Relaxed structures: Zr4RhCo

In Zr4RhCo, every Co atom was replaced by Mn or Fe. Each began in the structure of Zr4RhCo, and the atoms and the lattice relaxed within its symmetry.

Zr4RhCo (I422), relaxed in PBEsol (VASP):
{"group": "I422", "cell": {"a": 6.379, "c": 5.439}, "sites": [["Co", "2a", 0, 0, 0], ["Rh", "2b", 0, 0, 0.5], ["Zr", "8j", 0.1664, 0.3336, 0.75]]}

Zr4RhCo (I422), relaxed in N12 (VASP):
{"group": "I422", "cell": {"a": 6.399, "c": 5.46}, "sites": [["Co", "2a", 0, 0, 0], ["Rh", "2b", 0, 0, 0.5], ["Zr", "8j", 0.1667, 0.3333, 0.75]]}

Zr4RhMn (I422), relaxed in PBEsol (VASP):
{"group": "I422", "cell": {"a": 6.304, "c": 5.723}, "sites": [["Mn", "2a", 0, 0, 0], ["Rh", "2b", 0, 0, 0.5], ["Zr", "8j", 0.1751, 0.3249, 0.75]]}

Zr4RhMn (I422), relaxed in N12 (VASP):
{"group": "I422", "cell": {"a": 6.331, "c": 5.708}, "sites": [["Mn", "2a", 0, 0, 0], ["Rh", "2b", 0, 0, 0.5], ["Zr", "8j", 0.1735, 0.3265, 0.75]]}

Zr4RhFe (I422), relaxed in PBEsol (VASP):
{"group": "I422", "cell": {"a": 6.315, "c": 5.644}, "sites": [["Fe", "2a", 0, 0, 0], ["Rh", "2b", 0, 0, 0.5], ["Zr", "8j", 0.174, 0.326, 0.75]]}

Zr4RhFe (I422), relaxed in N12 (VASP):
{"group": "I422", "cell": {"a": 6.343, "c": 5.616}, "sites": [["Fe", "2a", 0, 0, 0], ["Rh", "2b", 0, 0, 0.5], ["Zr", "8j", 0.1716, 0.3284, 0.75]]}
